Relaxed structures: ScAlN2

One point defect at a time was put into ScAlN2: N vacancy (next to 2 Al and 4 Sc); N vacancy (next to 4 Al and 2 Sc); Sc vacancy. The perfect cell has 32 atoms. Its lattice was held, and the atoms relaxed.

A neutral N vacancy (next to 2 Al and 4 Sc) in ScAlN2 (P4/mmm), 32-atom cell, relaxed in r2SCAN:
{"group": "I4/mmm", "cell": {"a": 8.612, "c": 8.637}, "sites": [["Al", "4d", 0, 0.5, 0.25], ["Al", "4e", 0, 0, 0.2642], ["Al", "8f", 0.25, 0.25, 0.25], ["N", "2b", 0, 0, 0.5], ["N", "4c", 0, 0.5, 0], ["N", "8h", 0.2482, 0.2482, 0], ["N", "16n", 0, 0.2491, 0.2498], ["Sc", "8i", 0, 0.2526, 0], ["Sc", "8j", 0, 0.2511, 0.5]]}

A neutral N vacancy (next to 4 Al and 2 Sc) in ScAlN2 (P4/mmm), 32-atom cell, relaxed in r2SCAN:
{"group": "I4/mmm", "cell": {"a": 8.612, "c": 8.637}, "sites": [["Al", "8i", 0, 0.273, 0], ["Al", "8j", 0, 0.234, 0.5], ["N", "2b", 0, 0, 0.5], ["N", "4c", 0, 0.5, 0], ["N", "8h", 0.2302, 0.2302, 0.5], ["N", "16n", 0, 0.249, 0.2282], ["Sc", "4d", 0, 0.5, 0.25], ["Sc", "4e", 0, 0, 0.2284], ["Sc", "8f", 0.25, 0.25, 0.25]]}

A neutral N vacancy (next to 4 Al and 2 Sc) in ScAlN2 (P4/mmm), 32-atom cell, relaxed in PBEsol:
{"group": "I4/mmm", "cell": {"a": 8.58, "c": 8.62}, "sites": [["Al", "8i", 0, 0.2695, 0], ["Al", "8j", 0, 0.2383, 0.5], ["N", "2b", 0, 0, 0.5], ["N", "4c", 0, 0.5, 0], ["N", "8h", 0.2342, 0.2342, 0.5], ["N", "16n", 0, 0.2489, 0.2322], ["Sc", "4d", 0, 0.5, 0.25], ["Sc", "4e", 0, 0, 0.235], ["Sc", "8f", 0.25, 0.25, 0.25]]}

A neutral Sc vacancy in ScAlN2 (P4/mmm), 32-atom cell, spin-polarized, relaxed in r2SCAN:
{"group": "I4/mmm", "cell": {"a": 8.612, "c": 8.637}, "sites": [["Al", "16n", 0, 0.2449, 0.2569], ["N", "4d", 0, 0.5, 0.25], ["N", "4e", 0, 0, 0.2475], ["N", "8f", 0.25, 0.25, 0.25], ["N", "8i", 0, 0.2489, 0], ["N", "8j", 0, 0.2561, 0.5], ["Sc", "2a", 0, 0, 0], ["Sc", "4c", 0, 0.5, 0], ["Sc", "8h", 0.246, 0.246, 0.5]]}
